Relaxed structures: TiS2

Hydrostatic pressure was applied to TiS2. The atoms and the lattice relaxed at each pressure.

TiS2 (I-42d), at 0.5 GPa, relaxed in PBEsol (Quantum ESPRESSO):
{"group": "I-42d", "cell": {"a": 5.313, "c": 9.957}, "sites": [["S", "8d", 0.2488, 0.25, 0.625], ["Ti", "4a", 0, 0, 0]]}

TiS2 (I-42d), at 1 GPa, relaxed in PBEsol (Quantum ESPRESSO):
{"group": "I-42d", "cell": {"a": 5.251, "c": 9.948}, "sites": [["S", "8d", 0.2433, 0.25, 0.625], ["Ti", "4a", 0, 0, 0]]}

TiS2 (I-42d), at 1.5 GPa, relaxed in PBEsol (Quantum ESPRESSO):
{"group": "I-42d", "cell": {"a": 5.199, "c": 9.929}, "sites": [["S", "8d", 0.2386, 0.25, 0.625], ["Ti", "4a", 0, 0, 0]]}
